Relaxed structures: FePt

In FePt, every Fe atom was replaced by Mn, Co, Ni or Ru. Each began in the structure of FePt, and the atoms and the lattice relaxed within its symmetry.

FePt (Pmma), spin-polarized, relaxed in r2SCAN+rVV10:
{"group": "Pmma", "cell": {"a": 4.317, "b": 2.719, "c": 4.669}, "sites": [["Fe", "2e", 0.25, 0, 0.165], ["Pt", "2f", 0.25, 0.5, 0.683]]}

FePt (Pmma), spin-polarized, relaxed in HSEsol:
{"group": "Pmma", "cell": {"a": 4.476, "b": 2.685, "c": 4.633}, "sites": [["Fe", "2e", 0.25, 0, 0.1837], ["Pt", "2f", 0.25, 0.5, 0.6887]]}

MnPt (Pmma), spin-polarized, unstable to distortion according to a learned potential, relaxed in r2SCAN:
{"group": "Pmma", "cell": {"a": 4.533, "b": 2.861, "c": 4.637}, "sites": [["Mn", "2e", 0.25, 0, 0.2], ["Pt", "2f", 0.25, 0.5, 0.698]]}

MnPt (Pmma), spin-polarized, unstable to distortion according to a learned potential, relaxed in r2SCAN+rVV10:
{"group": "Pmma", "cell": {"a": 4.511, "b": 2.844, "c": 4.622}, "sites": [["Mn", "2e", 0.25, 0, 0.1985], ["Pt", "2f", 0.25, 0.5, 0.6967]]}

CoPt (Pmma), spin-polarized, not the ground state, relaxed in r2SCAN:
{"group": "Pmma", "cell": {"a": 4.303, "b": 2.699, "c": 4.63}, "sites": [["Co", "2e", 0.25, 0, 0.1613], ["Pt", "2f", 0.25, 0.5, 0.6801]]}

CoPt (Pmma), spin-polarized, not the ground state, relaxed in r2SCAN+rVV10:
{"group": "Pmma", "cell": {"a": 4.286, "b": 2.689, "c": 4.607}, "sites": [["Co", "2e", 0.25, 0, 0.1616], ["Pt", "2f", 0.25, 0.5, 0.68]]}

CoPt (Pmma), spin-polarized, not the ground state, relaxed in HSEsol:
{"group": "Pmma", "cell": {"a": 4.348, "b": 2.722, "c": 4.621}, "sites": [["Co", "2e", 0.25, 0, 0.1717], ["Pt", "2f", 0.25, 0.5, 0.6823]]}

CoPt (Pmma), spin-polarized, not the ground state, relaxed in HSE06:
{"group": "Pmma", "cell": {"a": 4.404, "b": 2.756, "c": 4.671}, "sites": [["Co", "2e", 0.25, 0, 0.1749], ["Pt", "2f", 0.25, 0.5, 0.6839]]}

RuPt (Pmma), held on the lattice of FePt, relaxed in r2SCAN:
{"group": "Pmma", "cell": {"a": 4.331, "b": 2.73, "c": 4.691}, "sites": [["Pt", "2f", 0.25, 0.5, 0.6662], ["Ru", "2e", 0.25, 0, 0.1596]]}

RuPt (Pmma), held on the lattice of FePt, relaxed in r2SCAN+rVV10:
{"group": "Pmma", "cell": {"a": 4.317, "b": 2.718, "c": 4.67}, "sites": [["Pt", "2f", 0.25, 0.5, 0.6663], ["Ru", "2e", 0.25, 0, 0.1601]]}
